Orthorhombic Hg2ZnS2Se from first principles

This crystal was modelled from Cd2ZnS2Se (Imm2; itself made from CdS by substitution) by replacing Cd by Hg.

Structure relaxed by PBEsol in the program VASP. Also run on that structure: PBE (GPAW). Relaxed separately: the machine-learned potential PET-OMat-S.

Computing times, on virtual CPUs of a shared server
Method | k-points | One run
PBEsol (VASP) | 10×10×10 | not given
PBE (GPAW) | 10×10×10 | 9 min on 8 CPUs
PET-OMat-S | n/a | under 1 s on 1 CPU
One run is the wall time to compute the 6-atom cell from scratch, at fixed geometry with those k-points, plus any analysis of its bands, orbitals and charges, which differs between methods.

Spin-orbit coupling is left out of the properties listed below, though the crystal holds Hg. The formation energy's elemental references include the S8 molecule.

Property | Method and value
Band gap (eV) | PBEsol gives 0.00, PBE gives 0.11
Formation energy (eV/atom) | PBEsol gives −0.363, PET-OMat-S gives −0.344
Volume per atom (Å³) | PBEsol gives 24.32, PET-OMat-S gives 25.70
Bulk modulus (GPa) | PET-OMat-S gives 51

It has no band gap in PBEsol. The force field Stillinger-Weber disagrees on the bulk modulus, giving 70 GPa.

At 0 K, PET-OMat-S finds no imaginary vibration in a supercell of 24 atoms.

The crystal is orthorhombic (Imm2). Its primitive cell in extended XYZ format, in Å:
6
Lattice="-4.0952 0 0 0 5.8332 0 2.0476 2.9166 -6.1083" pbc="T T T"
S -2.048 4.279 -4.174
S 0 1.362 -1.934
Zn 0 0.089 0
Se -2.048 4.56 0
Hg 0 5.793 -4.064
Hg -2.048 2.876 -2.044

Zn has 2 S at 2.32 and 2 Se at 2.46 Å; Hg has 3 S at 2.55 and 1 Se at 2.65 Å.